Relaxed structures: LiAlS2

In LiAlS2, every Al atom was replaced by Ga or In. Each began in the structure of LiAlS2, and the atoms and the lattice relaxed within its symmetry.

LiGaS2 (Pmmm), held on the lattice of LiAlS2, relaxed in PBEsol (VASP):
{"group": "Pmmm", "cell": {"a": 3.333, "b": 3.813, "c": 6.611}, "sites": [["Ga", "1b", 0.5, 0, 0], ["Li", "1g", 0, 0.5, 0.5], ["S", "2q", 0, 0, 0.244]]}
